TbNi4Pb6 (I-42m)

The starting structure is that of GdRu4Sn6 (I-42m), with Gd replaced by Tb, Ru replaced by Ni, and Sn replaced by Pb.

VASP relaxed the atoms and the lattice in PBE, with PBE PAW potentials (Ni_pv, Tb_3, Pb_d), a 520 eV cutoff, Gaussian smearing of 0.1 eV and 5×5×5 k-points along the computed cell's own vectors. The spins are collinear and spin–orbit coupling is left out, so no moment has an orbital part. An atom's moment is the part within a sphere round it, so the atoms' moments needn't add up to the cell's.

Computing times, on virtual CPUs of a shared server
Method | k-points | Work | Runs | Total CPU time
PBE (VASP) | 5×5×5 | 1 cell of 11 atoms, relaxed | 6 | 3.6 h
A total includes any relaxation, mostly from another method's geometry, and further runs for band edges, spin states, other properties or references, whose cells and meshes can differ.

The 4f electrons of Tb are frozen in the core, as in Tb³⁺, so no computed moment includes theirs. By Hund's rules the free ion has 9 μB, from spin and orbit together, and a crystal's field can lower that. The PBE formation energy is against the pure elements, each relaxed by the same method, and has no fitted corrections. In a test on known compounds, such values lay typically 0.05 eV per atom from measured enthalpies, and over 0.18 in one case of ten. It doesn't show whether the crystal is stable against other compounds.

The crystal is tetragonal, I-42m (No. 121), with a = 6.937 Å, c = 10.047 Å. These and the sites are of the conventional cell, and the computed one has 11 atoms.

Element | Site | Position | Spin moment in PBE, without the 4f electrons of Tb (μB)
Ni | 8i | 0.1658, 0.8342, 0.0622 | 0.00
Tb | 2b | 0, 0, 1/2 | 0.00
Pb | 4c | 0, 1/2, 0 | 0.00
Pb | 8i | 0.1760, 0.1760, 0.2186 | 0.00

Net spin moment of the 11-atom cell, without the 4f electrons of Tb: PBE gives 0.00 μB
Formation energy: PBE gives −0.013 eV/atom
Volume: PBE gives 21.98 Å³ per atom

In PBE the state given has no atom with a moment of 0.1 μB or more, and no gap or one of under 0.1 eV. Its spins started with sizes of 1.5 μB on Ni. The crystal was first relaxed from a start with parallel spins, and two other patterns of signs were then tried at that geometry. Both ended with much the same moments as the first. An order that wasn't tried may lie lower. The relaxation kept the symmetry of the atoms and their starting spins. Any distortions of under 0.02 Å were then averaged out.